Crystal record: Ir6Pt (R-3m)

The starting structure is that of Ir (Fm-3m), with 1/7 of the Ir replaced by Pt in one ordered arrangement.

Structure relaxed by PBE in the program VASP. Relaxed separately: the machine-learned potential PET-MAD-S 1.6.

Computing times, on virtual CPUs of a shared server
Method | k-points | One run
PBE (VASP) | 14×14×14 | 2.6 min on 6 CPUs
LAK (VASP) | 14×14×14 | 9.3 min on 8 CPUs
PET-MAD-S 1.6 | n/a | under 1 s on 1 CPU
One run is the wall time to compute the 7-atom cell from scratch, at fixed geometry with those k-points, plus any analysis of its bands, orbitals and charges, which differs between methods.

The density of states is a broadened average over interpolated bands, and can be 20% or more from the value at the Fermi level itself. The k-mesh alone can make changes of about 3% in the density of states, so its trend here is hardly resolved.

The crystal is trigonal, R-3m (No. 166, hexagonal axes), with a = 2.748 Å, c = 47.123 Å. Its sites are Ir 6c (0, 0, 0.3570), 6c (0, 0, 0.0711), 6c (0, 0, 0.2156); Pt 3b (0, 0, 1/2).

Property | Method and value
Formation energy (eV/atom) | PBE gives 0.025, PET-MAD-S 1.6 gives 0.015
Bulk modulus (GPa) | PET-MAD-S 1.6 gives 270
Density of states within 0.4 eV of E_F (states/eV per atom) | PBE gives 1.09

At 0 K, PET-MAD-S 1.6 finds no imaginary vibration at the zone centre. In PBE it is unstable against its elements.